Crystal record: TiTaNb4N6 (P-6m2)

TiTaNb4N6 was built from ZrTaNb4N6 (P-6m2; itself made from NbN by substitution) by replacing Zr by Ti.

How was it computed?
Structure relaxed by r2SCAN in our DFT code. Relaxed separately: the hybrid HSE06 (our DFT code).

Computing times, on virtual CPUs of a shared AMD EPYC server
Method | k-points | One run
r2SCAN (our DFT code) | 13×13×2 | 66 s on 1 CPU
r2SCAN+SOC (our DFT code) | 13×13×2 | 86 s on 2 CPUs
HSE06 (our DFT code) | 12×12×2 | 40 s on 6 CPUs
One run is the wall time to compute the 12-atom cell from scratch, at fixed geometry with those k-points, plus any analysis of its bands, orbitals and charges, which differs between methods.

The resistivity is only the part that phonons cause in a perfect, ordered crystal, by the Boltzmann equation with harmonic phonons and no thermal expansion. In tests, half of 74 compounds measured 1.1 to 2 times r2SCAN's value, or 1.2 to 2.1 times PBEsol's, in part from their defects. A quarter measured more, carbides often several times as much, and a few about a third less than was computed. Spin-orbit coupling is left out, and can matter with Ta: in tests with Ta, W, Re, Ir and Pt, leaving it out put the resistivity 4 to 36% low. The mean over directions is the inverse of the mean conductivity, and is near a polycrystal's value. HSE06 tends to make a metal's bands too wide and its moments too large, so a GGA is often nearer to measurement.

Where are the atoms?
data_TiTaNb4N6
_symmetry_space_group_name_H-M 'P-6m2'
_symmetry_Int_Tables_number 187
_cell_length_a 2.961
_cell_length_b 2.961
_cell_length_c 16.529
_cell_angle_alpha 90
_cell_angle_beta 90
_cell_angle_gamma 120
loop_
_atom_site_label
_atom_site_fract_x
_atom_site_fract_y
_atom_site_fract_z
N1 0 0 0.084
N2 0 0 0.2535
N3 0 0 0.4205
Ti1 0.3333 0.6667 0.5
Nb1 0.3333 0.6667 0.1696
Nb2 0.6667 0.3333 0.3389
Ta1 0.6667 0.3333 0

What is known of its stability?
At 0 K, r2SCAN finds no imaginary vibration in a supercell of 600 atoms.

What does the calculation predict?
Property | Method and value
Formation energy (eV/atom) | r2SCAN gives −1.392, HSE06 gives −1.335
Volume per atom (Å³) | r2SCAN gives 10.46, HSE06 gives 10.28
Resistivity from phonons at 300 K (mean over directions), in μΩ cm | r2SCAN gives 33.8

It has no band gap in r2SCAN, and the states at the Fermi level are mainly Nb d and Ti d. It has none in HSE06 either. GAM in the program VASP disagrees on the formation energy, giving −0.555 eV/atom. PBEsol in our DFT code disagrees on the resistivity from phonons at 300 K (mean over directions), giving 23.5 μΩ cm.